Relaxed structures: InGa5Se4S2

Sheets with different numbers of layers were taken from layered InGa5Se4S2, stacked as in the bulk. Each sheet stands free in vacuum, and its atoms and in-plane lattice relaxed.

A sheet of InGa5Se4S2 (Cm), 1 layer, relaxed in PBE+D3(BJ) (GPAW):
12
Lattice="9.9463 -0.0004 0 -0.7121 3.6961 0 0 0 18.0587" pbc="T T F"
Se 4.191 0.807 6.494
Se 0.681 2.048 6.633
S 7.216 3.307 6.569
In 6.45 1.243 7.79
Ga 2.843 2.464 7.751
Ga 9.183 3.686 7.794
Ga 2.889 2.473 10.216
Ga 9.195 3.688 10.26
Ga 6.371 1.227 10.39
S 4.231 0.815 11.309
Se 0.74 2.059 11.409
Se 7.096 3.284 11.574

A sheet of InGa5Se4S2 (Cm), 2 layers, relaxed in PBE+D3(BJ) (GPAW):
24
Lattice="9.9489 -0.0007 0 -0.7124 3.6977 0 0 0 26.0092" pbc="T T F"
Se 4.188 0.807 6.493
Se 0.686 2.05 6.626
S 7.215 3.307 6.559
In 6.45 1.243 7.781
Ga 2.846 2.466 7.754
Ga 9.185 3.687 7.779
Ga 2.891 2.474 10.22
Ga 9.193 3.689 10.241
Ga 6.371 1.228 10.379
S 4.236 0.816 11.311
Se 0.732 2.059 11.392
Se 7.098 3.285 11.551
S 6.553 1.263 14.541
Se 2.83 2.463 14.452
Se 0.028 0.005 14.594
Ga 2.195 0.423 15.704
Ga 8.529 1.643 15.75
In 5.077 2.896 15.757
Ga 2.236 0.431 18.169
Ga 8.54 1.645 18.215
Ga 5.003 2.881 18.355
S 2.861 2.469 19.267
Se 0.085 0.016 19.36
Se 6.443 1.241 19.534
